Relaxed structures: CaLa2Zn

In CaLa2Zn, every Zn atom was replaced by Mg, Cu or In. Each began in the structure of CaLa2Zn, and the atoms and the lattice relaxed within its symmetry.

CaLa2Zn (P4/mmm), relaxed in WC (GPAW):
{"group": "P4/mmm", "cell": {"a": 3.803, "c": 8.768}, "sites": [["Ca", "1a", 0, 0, 0], ["La", "2h", 0.5, 0.5, 0.3106], ["Zn", "1b", 0, 0, 0.5]]}

CaLa2Zn (P4/mmm), relaxed in mBEEF (VASP):
{"group": "P4/mmm", "cell": {"a": 3.875, "c": 9.05}, "sites": [["Ca", "1a", 0, 0, 0], ["La", "2h", 0.5, 0.5, 0.3239], ["Zn", "1b", 0, 0, 0.5]]}

CaLa2Mg (P4/mmm), relaxed in WC (GPAW):
{"group": "P4/mmm", "cell": {"a": 3.996, "c": 8.458}, "sites": [["Ca", "1a", 0, 0, 0], ["La", "2h", 0.5, 0.5, 0.2836], ["Mg", "1b", 0, 0, 0.5]]}

CaLa2Mg (P4/mmm), relaxed in mBEEF (VASP):
{"group": "P4/mmm", "cell": {"a": 4.002, "c": 9.086}, "sites": [["Ca", "1a", 0, 0, 0], ["La", "2h", 0.5, 0.5, 0.3009], ["Mg", "1b", 0, 0, 0.5]]}

CaLa2Cu (P4/mmm), relaxed in WC (GPAW):
{"group": "P4/mmm", "cell": {"a": 3.693, "c": 9.109}, "sites": [["Ca", "1a", 0, 0, 0], ["Cu", "1b", 0, 0, 0.5], ["La", "2h", 0.5, 0.5, 0.3237]]}

CaLa2Cu (P4/mmm), relaxed in r2SCAN (our DFT code):
{"group": "P4/mmm", "cell": {"a": 3.761, "c": 9.363}, "sites": [["Ca", "1a", 0, 0, 0], ["Cu", "1b", 0, 0, 0.5], ["La", "2h", 0.5, 0.5, 0.3305]]}

CaLa2Cu (P4/mmm), relaxed in mBEEF (VASP):
{"group": "P4/mmm", "cell": {"a": 3.745, "c": 9.345}, "sites": [["Ca", "1a", 0, 0, 0], ["Cu", "1b", 0, 0, 0.5], ["La", "2h", 0.5, 0.5, 0.3335]]}

CaLa2In (P4/mmm), unstable to distortion according to a learned potential, relaxed in r2SCAN (our DFT code):
{"group": "P4/mmm", "cell": {"a": 4.264, "c": 7.572}, "sites": [["Ca", "1a", 0, 0, 0], ["In", "1b", 0, 0, 0.5], ["La", "2h", 0.5, 0.5, 0.2807]]}

CaLa2In (P4/mmm), unstable to distortion according to a learned potential, relaxed in mBEEF (VASP):
{"group": "P4/mmm", "cell": {"a": 4.258, "c": 7.588}, "sites": [["Ca", "1a", 0, 0, 0], ["In", "1b", 0, 0, 0.5], ["La", "2h", 0.5, 0.5, 0.2875]]}

CaLa2Mg (P4/mmm), held on the lattice of CaLa2Zn, relaxed in PBEsol (our DFT code):
{"group": "P4/mmm", "cell": {"a": 3.811, "c": 8.649}, "sites": [["Ca", "1a", 0, 0, 0], ["La", "2h", 0.5, 0.5, 0.2828], ["Mg", "1b", 0, 0, 0.5]]}

CaLa2Mg (P4/mmm), held on the lattice of CaLa2Zn, relaxed in WC (GPAW):
{"group": "P4/mmm", "cell": {"a": 3.803, "c": 8.767}, "sites": [["Ca", "1a", 0, 0, 0], ["La", "2h", 0.5, 0.5, 0.2828], ["Mg", "1b", 0, 0, 0.5]]}

CaLa2Mg (P4/mmm), held on the lattice of CaLa2Zn, relaxed in r2SCAN (our DFT code):
{"group": "P4/mmm", "cell": {"a": 3.867, "c": 9.094}, "sites": [["Ca", "1a", 0, 0, 0], ["La", "2h", 0.5, 0.5, 0.2886], ["Mg", "1b", 0, 0, 0.5]]}

CaLa2Mg (P4/mmm), held on the lattice of CaLa2Zn, relaxed in mBEEF (VASP):
{"group": "P4/mmm", "cell": {"a": 3.874, "c": 9.047}, "sites": [["Ca", "1a", 0, 0, 0], ["La", "2h", 0.5, 0.5, 0.2966], ["Mg", "1b", 0, 0, 0.5]]}
